Relaxed structures: CoCu

Films of CoCu with (100) faces were cut to different thicknesses. Each has the bulk's composition, and bare surfaces. The in-plane lattice was held at the bulk's, and all atoms relaxed.

CoCu (P4/nmm), spin-polarized, relaxed in PBEsol (VASP):
{"group": "P4/nmm", "origin": 2, "cell": {"a": 3.561, "c": 6.872}, "sites": [["Co", "2a", 0.25, 0.75, 0], ["Co", "2c", 0.25, 0.25, 0.7673], ["Cu", "2b", 0.25, 0.75, 0.5], ["Cu", "2c", 0.25, 0.25, 0.2492]]}

The (100) surface of CoCu (P4/nmm), 3.6 Å film, spin-polarized, relaxed in PBEsol (VASP):
8
Lattice="3.5613 0 0 0 6.871 0 0 0 14.7859" pbc="T T F"
Cu 0 1.738 6.311
Cu 1.781 3.563 6.527
Co 1.781 6.691 6.603
Co 0 5.246 6.79
Co 1.781 1.625 7.996
Co 0 0.18 8.183
Cu 0 3.308 8.259
Cu 1.781 5.133 8.475

The (100) surface of CoCu (P4/nmm), 5.4 Å film, spin-polarized, relaxed in PBEsol (VASP):
12
Lattice="3.5613 0 0 0 6.871 0 0 0 16.5717" pbc="T T F"
Cu 0 1.706 6.506
Cu 1.781 3.456 6.502
Co 0 5.318 6.552
Co 1.781 6.82 6.602
Co 1.781 1.632 8.286
Cu 0 3.434 8.286
Cu 1.781 5.112 8.286
Co 0 6.865 8.286
Co 0 5.318 10.02
Co 1.781 6.82 9.97
Cu 0 1.706 10.066
Cu 1.781 3.456 10.069

The (100) surface of CoCu (P4/nmm), 7.1 Å film, spin-polarized, relaxed in PBEsol (VASP):
16
Lattice="3.5613 0 0 0 6.871 0 0 0 18.3576" pbc="T T F"
Cu 0 1.685 6.489
Cu 1.781 3.474 6.501
Co 0 5.285 6.588
Co 1.781 6.773 6.634
Co 1.781 1.625 8.223
Cu 0 3.433 8.248
Co 0 6.859 8.279
Cu 1.781 5.12 8.351
Cu 0 1.751 10.006
Co 1.781 0.012 10.078
Cu 1.781 3.438 10.109
Co 0 5.246 10.134
Co 0 0.098 11.724
Co 1.781 1.586 11.77
Cu 0 3.397 11.856
Cu 1.781 5.187 11.869
